Relaxed structures: Sr4YSe5

One point defect at a time was put into Sr4YSe5: Se vacancy (next to 4 Sr and 2 Y); Sr vacancy; Sr interstitial. The perfect cell has 30 atoms. Its lattice was held, and the atoms relaxed.

A neutral Se vacancy (next to 4 Sr and 2 Y) in Sr4YSe5 (I4/m), 30-atom cell, relaxed in r2SCAN:
{"group": "I4/m", "cell": {"a": 9.712, "c": 18.448}, "sites": [["Se", "4e", 0, 0, 0.1646], ["Se", "8h", 0.0921, 0.2896, 0], ["Se", "16i", 0.0959, 0.2853, 0.3331], ["Sr", "8h", 0.0957, 0.2926, 0.5], ["Sr", "16i", 0.0962, 0.301, 0.1662], ["Y", "2a", 0, 0, 0], ["Y", "4e", 0, 0, 0.3242]]}

A neutral Se vacancy (next to 4 Sr and 2 Y) in Sr4YSe5 (I4/m), 30-atom cell, relaxed in PBEsol:
{"group": "I4/m", "cell": {"a": 9.589, "c": 18.21}, "sites": [["Se", "4e", 0, 0, 0.1643], ["Se", "8h", 0.0918, 0.2898, 0], ["Se", "16i", 0.0963, 0.285, 0.3331], ["Sr", "8h", 0.0957, 0.2925, 0.5], ["Sr", "16i", 0.0959, 0.3015, 0.1662], ["Y", "2a", 0, 0, 0], ["Y", "4e", 0, 0, 0.3234]]}

A neutral Sr vacancy in Sr4YSe5 (I4/m), 30-atom cell, relaxed in r2SCAN:
29
Lattice="9.7124 0 0 0 9.7124 0 -4.8562 4.8562 9.224" pbc="T T T"
Y 0.062 0.018 0
Se 7.062 0.855 0
Se 0.847 2.772 0
Sr 7.707 3.861 0
Se 4.859 4.886 0
Sr 1.941 5.717 0
Se 8.781 6.918 0
Sr 5.751 7.824 0
Se 2.731 8.707 0
Sr 0.984 2.908 3.034
Y 4.839 4.815 2.993
Sr 2.931 8.837 3.023
Sr 6.765 10.672 3.027
Se 3.947 2.113 3.119
Se 7.629 3.943 3.091
Se 2.091 5.789 3.092
Sr -0.938 6.808 3.064
Se 5.767 7.626 3.085
Se -0.001 9.724 3.085
Se 4.855 4.868 6.139
Se -0.909 6.969 6.105
Se 2.773 8.8 6.133
Se -2.765 10.645 6.132
Se 0.911 12.482 6.139
Sr -1.925 3.981 6.201
Sr 1.909 5.816 6.197
Sr 5.84 7.764 6.19
Y -0.017 9.671 6.231
Sr 3.918 11.664 6.16

A neutral Sr vacancy in Sr4YSe5 (I4/m), 30-atom cell, relaxed in PBEsol:
29
Lattice="9.5887 0 0 0 9.5887 0 -4.7944 4.7944 9.1052" pbc="T T T"
Y 0.056 0.014 0
Se 6.96 0.849 0
Se 0.853 2.732 0
Sr 7.619 3.814 0
Se 4.793 4.807 0
Sr 1.914 5.649 0
Se 8.666 6.828 0
Sr 5.679 7.716 0
Se 2.703 8.602 0
Sr 0.966 2.876 2.998
Y 4.779 4.758 2.962
Sr -0.924 6.719 3.031
Se 5.698 7.53 3.046
Sr 2.895 8.725 2.986
Se -0.003 9.601 3.049
Sr 6.677 10.533 2.989
Se 3.891 2.085 3.062
Se 7.534 3.889 3.052
Se 2.064 5.723 3.053
Se -0.903 6.879 6.043
Sr -1.899 3.931 6.119
Se 4.791 4.806 6.056
Sr 1.883 5.739 6.116
Sr 5.76 7.671 6.107
Se 2.74 8.683 6.053
Y -0.015 9.552 6.143
Se -2.731 10.517 6.052
Sr 3.871 11.513 6.074
Se 0.904 12.324 6.06

A neutral Sr interstitial in Sr4YSe5 (I4/m), 30-atom cell, relaxed in r2SCAN (doubtful: the result may have an error that comes from the set-up or the analysis):
31
Lattice="9.7124 0 0 0 9.7124 0 -4.8562 4.8562 9.224" pbc="T T T"
Se 4.9 4.806 0.221
Se -0.033 9.63 2.589
Sr 3.129 8.458 2.746
Sr 0.813 3.106 2.758
Se 7.663 3.891 3.036
Se 2.089 5.735 3.044
Sr -0.87 6.758 3.031
Se 5.916 7.596 3.045
Sr 6.84 10.607 3.005
Se 3.957 1.997 3.051
Y 4.895 4.801 3.057
Sr 1.765 10.523 4.501
Sr -1.904 3.864 6.06
Se 4.901 4.845 6.063
Sr 1.972 5.752 6.106
Se -0.911 6.814 6.117
Sr 5.864 7.727 6.083
Se -2.741 10.592 6.094
Se 2.883 8.64 6.22
Se 0.939 12.541 6.219
Sr 4.18 11.683 6.254
Y -0.219 9.486 6.708
Y 4.883 4.813 8.993
Se -3.906 7.597 9.085
Se -2.019 13.565 9.067
Se 2.083 5.738 9.159
Sr -0.932 6.744 9.204
Sr 2.922 8.724 9.219
Sr -2.859 10.569 9.174
Se 3.975 11.709 9.201
Sr 1.015 12.564 9.219

A neutral Sr interstitial in Sr4YSe5 (I4/m), 30-atom cell, relaxed in PBEsol (doubtful: the result may have an error that comes from the set-up or the analysis):
31
Lattice="9.5887 0 0 0 9.5887 0 -4.7944 4.7944 9.1052" pbc="T T T"
Sr 5.788 7.611 -0.001
Se 4.822 4.738 0.209
Se -0.03 9.503 2.561
Sr 0.794 3.06 2.723
Sr 3.091 8.351 2.711
Se 3.927 1.983 3
Se 7.555 3.842 2.995
Y 4.827 4.746 3.03
Se 2.061 5.66 3.008
Sr -0.853 6.668 3.002
Se 5.849 7.491 3.005
Sr 6.757 10.465 2.973
Sr 1.777 10.402 4.424
Sr -1.886 3.82 5.979
Se 4.834 4.787 5.978
Sr 1.937 5.665 6.029
Sr 5.779 7.636 5.997
Se -2.693 10.455 6.026
Se -0.906 6.742 6.05
Se 2.829 8.521 6.144
Se 0.918 12.363 6.145
Sr 4.128 11.529 6.177
Y -0.171 9.389 6.604
Y 4.819 4.752 8.869
Se -1.997 13.388 8.945
Se 2.058 5.666 9.044
Se -3.85 7.503 8.96
Sr -0.916 6.642 9.087
Sr 2.885 8.614 9.103
Sr -2.838 10.444 9.062
Se 3.913 11.562 9.092
